Relaxed structures: ZrRuP

In ZrRuP, one P atom in 8 was replaced by S or As. All runs used one cell of 24 atoms, in which the atoms and the lattice relaxed.

ZrRuP (Pnma), relaxed in PBEsol (VASP):
{"group": "Pnma", "cell": {"a": 6.402, "b": 3.852, "c": 7.283}, "sites": [["P", "4c", 0.2244, 0.75, 0.6214], ["Ru", "4c", 0.1501, 0.25, 0.4393], ["Zr", "4c", 0.0216, 0.25, 0.8188]]}

S substituting for P in ZrRuP (Pnma), 1 in 8, relaxed in PBEsol (VASP):
24
Lattice="-6.4079 3.8386 -0.0067 6.4079 3.8386 0.0067 -0.0077 -3.8386 -7.2794" pbc="T T T"
Ru -4.188 0.96 -6.855
Ru 2.236 0.96 -6.838
S -1.723 0.96 -6.393
P 4.631 0.96 -6.388
Zr 0.135 -0.968 -5.963
Zr 0.135 2.888 -5.963
Zr -3.07 2.863 -4.966
Zr 3.337 2.895 -4.959
P -4.971 0.96 -4.526
P 1.438 0.96 -4.525
Ru -0.961 0.96 -4.063
Ru -0.968 4.798 -4.083
Ru 0.956 -0.963 -3.201
Ru 0.956 2.882 -3.201
P -1.446 2.885 -2.757
P 4.962 2.873 -2.751
Zr -3.345 0.96 -2.322
Zr 3.058 0.96 -2.333
Zr -0.141 0.96 -1.311
Zr -0.144 4.798 -1.306
P -4.652 2.875 -0.894
P 1.756 2.882 -0.887
Ru -2.245 2.889 -0.438
Ru 4.163 2.869 -0.431

As substituting for P in ZrRuP (Pnma), 1 in 8, relaxed in PBEsol (VASP):
24
Lattice="-6.4158 3.8703 -0.0053 6.4158 3.8703 0.0053 -0.006 -3.8703 -7.3078" pbc="T T T"
Ru -4.217 0.968 -6.881
Ru 2.225 0.968 -6.855
As -1.738 0.968 -6.408
P 4.633 0.968 -6.421
Zr 0.154 -1.013 -5.974
Zr 0.154 2.948 -5.974
Zr -3.083 2.93 -4.973
Zr 3.333 2.876 -4.967
P -4.963 0.968 -4.525
P 1.421 0.968 -4.542
Ru -0.966 4.838 -4.101
Ru -0.945 0.968 -4.032
Ru 0.964 -0.97 -3.211
Ru 0.964 2.905 -3.211
P -1.443 2.911 -2.771
P 4.973 2.894 -2.766
Zr -3.339 0.968 -2.335
Zr 3.059 0.968 -2.327
Zr -0.119 4.838 -1.352
Zr -0.147 0.968 -1.319
P -4.648 2.897 -0.899
P 1.768 2.908 -0.894
Ru -2.264 2.865 -0.48
Ru 4.152 2.941 -0.475
